Relaxed structures: Sc2InGaN4

In Sc2InGaN4, every Ga atom was replaced by Al or Y. Each began in the structure of Sc2InGaN4, and the atoms and the lattice relaxed within its symmetry.

Sc2InGaN4 (Pmm2), relaxed in PW91 (Quantum ESPRESSO):
{"group": "Pmm2", "cell": {"a": 3.201, "b": 4.544, "c": 6.306}, "sites": [["Ga", "1a", 0, 0, 0.1285], ["In", "1d", 0.5, 0.5, 0.8737], ["N", "1b", 0, 0.5, 0.1289], ["N", "1b", 0, 0.5, 0.6092], ["N", "1c", 0.5, 0, 0.3783], ["N", "1c", 0.5, 0, 0.8936], ["Sc", "1a", 0, 0, 0.6215], ["Sc", "1d", 0.5, 0.5, 0.3663]]}

Sc2YInN4 (Pmm2), relaxed in PW91 (Quantum ESPRESSO):
{"group": "Pmm2", "cell": {"a": 3.299, "b": 4.671, "c": 6.587}, "sites": [["In", "1d", 0.5, 0.5, 0.8695], ["N", "1b", 0, 0.5, 0.1429], ["N", "1b", 0, 0.5, 0.6145], ["N", "1c", 0.5, 0, 0.388], ["N", "1c", 0.5, 0, 0.8602], ["Sc", "1a", 0, 0, 0.6196], ["Sc", "1d", 0.5, 0.5, 0.3831], ["Y", "1a", 0, 0, 0.1222]]}
